Relaxed structures: NiRhF6

The Ni and Rh atoms of NiRhF6 were arranged in different patterns on the sites that they share. All patterns used one cell of 24 atoms with 6 of these sites, and the atoms and the lattice relaxed.

NiRhF6 (R-3), spin-polarized, relaxed in r2SCAN (VASP):
{"group": "R-3", "cell": {"a": 4.9, "c": 13.494}, "sites": [["F", "18f", 0.0064, 0.6513, 0.2503], ["Ni", "3a", 0, 0, 0], ["Rh", "3b", 0, 0, 0.5]]}

NiRhF6 (P-3), spin-polarized, relaxed in PBEsol (Quantum ESPRESSO):
{"group": "P-3", "cell": {"a": 4.871, "c": 13.326}, "sites": [["F", "6g", 0.0006, 0.3558, 0.7554], ["F", "6g", 0.0057, 0.3336, 0.415], ["F", "6g", 0.028, 0.7061, 0.9208], ["Ni", "1a", 0, 0, 0], ["Ni", "2d", "1/3", "2/3", 0.8427], ["Rh", "1b", 0, 0, 0.5], ["Rh", "2d", "1/3", "2/3", 0.3283]]}
